Crystal record: CuFeSeTe (R3m)

The starting structure is that of MnSe (Fm-3m), with half of the Se replaced by Te and Mn replaced by equal parts of Cu and Fe in one ordered arrangement.

VASP relaxed the cell in PBEsol, with PBE PAW potentials (Fe, Cu, Se, Te), a 500 eV cutoff, Gaussian smearing of 0.1 eV. That geometry also served for WC (Quantum ESPRESSO). A copy was also relaxed with the machine-learned potential PET-OMat-S.

Computing times, on virtual CPUs of a shared server
Method | k-points | One run
PBEsol (VASP) | 12×12×12 | not given
WC (Quantum ESPRESSO) | 12×12×12 | 3.1 min on 6 CPUs
PET-OMat-S | n/a | under 1 s on 1 CPU
One run is the wall time to compute the 4-atom cell from scratch, at fixed geometry with those k-points, plus any analysis of its bands, orbitals and charges, which differs between methods.

A machine-learned potential finds that this structure, once disturbed, distorts and gains at least 84 meV per atom. The density of states is a broadened average over interpolated bands, and can be 20% or more from the value at the Fermi level itself. The Fermi velocity is from interpolated bands, which at times puts it 10 to 20% too low. Bulk CuFeSeTe was computed with parallel spins. At its relaxed geometry under PBEsol, the lower of two antiparallel starts ends about 40 meV per magnetic atom higher, and no other order was tried.

The crystal is trigonal (R3m). Its primitive cell in fractional coordinates:
a, b, c = 3.542, 3.542, 6.768 Å; α, β, γ = 90°, 105.17°, 120°
Fe 0.9857 0.9929 0.9786
Cu 0.0147 0.5073 0.522
Se 0.5041 0.2521 0.7562
Te 0.4955 0.7477 0.2432

At 0 K, PET-OMat-S finds it unstable, with imaginary vibration in a supercell of 32 atoms (down to 91i cm⁻¹). In PBEsol it is unstable against its elements.

Property | PBEsol | PET-OMat-S | WC
Formation energy (eV/atom) | 0.021 | 0.052 | n/a
Spin moment per atom (μB) | 0.67 | n/a | 0.69
Volume per atom (Å³) | 17.53 | 18.81 | n/a
Bulk modulus (GPa) | n/a | 65 | n/a
Density of states at E_F (states/eV per atom) | 0.75 | n/a | 0.69
Mean Fermi velocity (10⁵ m/s) | 3.5 | n/a | 3.7

It has no band gap in PBEsol, and the states at the Fermi level are mainly Fe d.